Crystal record: Ca3MgS3O (Amm2)

This crystal was modelled from Ca3MgO4 (Cmmm) by replacing 75% of the O by S in an ordered pattern.

How was it computed?
The geometry is from r2SCAN (VASP, 520 eV cutoff) under symmetry constraints. Single-point runs followed with the hybrid HSE06 (VASP). Values from PBEsol (VASP) follow a separate relaxation.

Computing times, on virtual CPUs of a shared Intel Xeon server
Method | k-points | One run
r2SCAN (VASP) | 5×5×8 | not given
r2SCAN (GPAW) | 5×5×8 | 12 min on 8 CPUs
PBEsol (VASP) | 5×5×8 | not given
mBJ (VASP) | 5×5×8 | not given
mTASK (VASP) | 5×5×8 | not given
Hartree-Fock (VASP) | 3×3×4 | not given
HSE06 (VASP) | 3×3×4 | not given
One run is the wall time to compute the 8-atom cell from scratch, at fixed geometry with those k-points, plus any analysis of its bands, orbitals and charges, which differs between methods.

The formation energy's elemental references include the S8 molecule.

What does the calculation predict?
Property | r2SCAN | HSE06 | PBEsol
Band gap (eV) | 3.32 | 3.95 | 2.72
Formation energy (eV/atom) | −2.382 | n/a | −2.159
Volume per atom (Å³) | 20.99 | n/a | 20.42
Mean static permittivity | n/a | n/a | 10.6
Bulk modulus (GPa) | 61 | n/a | 60
Harmonic-mean electron mass (m_e) | 0.507 | n/a | 0.485

In r2SCAN the gap is direct; the valence edge is mainly S p; the conduction edge is mainly Ca d. Hartree-Fock typically makes a semiconductor's gap 5.9 eV too wide. Hartree-Fock in the program VASP disagrees on the band gap, giving 10.54 eV.

What is known of its stability?
At 0 K, PBEsol finds no imaginary vibration at the zone centre.

Where are the atoms?
data_Ca3MgS3O
_symmetry_space_group_name_H-M 'Amm2'
_symmetry_Int_Tables_number 38
_cell_length_a 3.938
_cell_length_b 10.134
_cell_length_c 8.415
_cell_angle_alpha 90
_cell_angle_beta 90
_cell_angle_gamma 90
loop_
_atom_site_label
_atom_site_fract_x
_atom_site_fract_y
_atom_site_fract_z
S1 0.5 0 0.2382
O1 0.5 0 0.8332
S2 0 0.2767 0.0105
Mg1 0 0 0.4098
Ca1 0 0 0.9854
Ca2 0.5 0.287 0.2562